Relaxed structures: NiSi2

A uniaxial stress strained NiSi2 along [110]. Positive strain is tensile. The atoms and the rest of the lattice relaxed, so that the only stress is the imposed one.

NiSi2 (Fm-3m), -0.75% uniaxial strain along [110], relaxed in PBE (VASP):
{"group": "Immm", "cell": {"a": 3.82, "b": 3.85, "c": 5.471}, "sites": [["Ni", "2a", 0, 0, 0], ["Si", "4j", 0, 0.5, 0.2489]]}

NiSi2 (Fm-3m), -1.5% uniaxial strain along [110], relaxed in PBE (VASP):
{"group": "Immm", "cell": {"a": 3.791, "b": 3.85, "c": 5.501}, "sites": [["Ni", "2a", 0, 0, 0], ["Si", "4j", 0, 0.5, 0.2478]]}

NiSi2 (Fm-3m), -2.25% uniaxial strain along [110], relaxed in PBE (VASP):
{"group": "Immm", "cell": {"a": 3.762, "b": 3.849, "c": 5.532}, "sites": [["Ni", "2a", 0, 0, 0], ["Si", "4j", 0, 0.5, 0.2467]]}

NiSi2 (Fm-3m), -2.25% uniaxial strain along [110], other dimensions held, relaxed in PBE (VASP):
{"group": "Immm", "cell": {"a": 3.762, "b": 3.849, "c": 5.443}, "sites": [["Ni", "2a", 0, 0, 0], ["Si", "4j", 0, 0.5, 0.2469]]}
